Cubic LiLu4AlS8 from first principles

This crystal was derived from LiLu4AlSe8 (F-43m; itself made from Lu2CdS4 by substitution) by replacing Se by S.

Method
PBEsol: plane-wave DFT (GPAW), gave the structure
HSE06@PBE: hybrid DFT (GPAW), at the PBEsol geometry
MACE-MPA-0: machine-learned potential, relaxed for itself

Computing times, on virtual CPUs of a shared server
Method | k-points | One run
PBEsol (GPAW) | 4×4×4 | 3.7 min on 2 CPUs
HSE06@PBE (GPAW) | 2×2×2 | 1.6 min on 4 CPUs
MACE-MPA-0 | n/a | under 1 s on 1 CPU
One run is the wall time to compute the 14-atom cell from scratch, at fixed geometry with those k-points, plus any analysis of its bands, orbitals and charges, which differs between methods.

The formation energy's elemental references include the S8 molecule.

Properties
Property | Method and value
Band gap (eV) | PBEsol gives 1.07, HSE06@PBE gives 2.21
Formation energy (eV/atom) | PBEsol gives −1.800, MACE-MPA-0 gives −1.806
Volume per atom (Å³) | PBEsol gives 22.06, MACE-MPA-0 gives 22.98
Bulk modulus (GPa) | MACE-MPA-0 gives 57
Harmonic-mean electron mass (m_e) | PBEsol gives 0.387
Harmonic-mean hole mass (m_e) | PBEsol gives 0.54

In PBEsol the gap is direct; the valence edge is mainly S p; the conduction edge is mainly Lu d and Al s. In VASP, PBEsol gives a band gap of 1.18 eV.

Stability
At 0 K, MACE-MPA-0 finds no imaginary vibration at the zone centre.

Structure
The crystal is cubic (F-43m). Its primitive cell in fractional coordinates:
a, b, c = 7.587, 7.587, 7.587 Å; α, β, γ = 60°, 60°, 60°
Li 0.75 0.75 0.75
Al 0 0 0
S 0.1249 0.6252 0.1249
S 0.6202 0.6202 0.1394
S 0.6202 0.6202 0.6202
S 0.1394 0.6202 0.6202
S 0.1249 0.1249 0.1249
S 0.6252 0.1249 0.1249
S 0.6202 0.1394 0.6202
S 0.1249 0.1249 0.6252
Lu 0.3793 0.3793 0.862
Lu 0.3793 0.862 0.3793
Lu 0.862 0.3793 0.3793
Lu 0.3793 0.3793 0.3793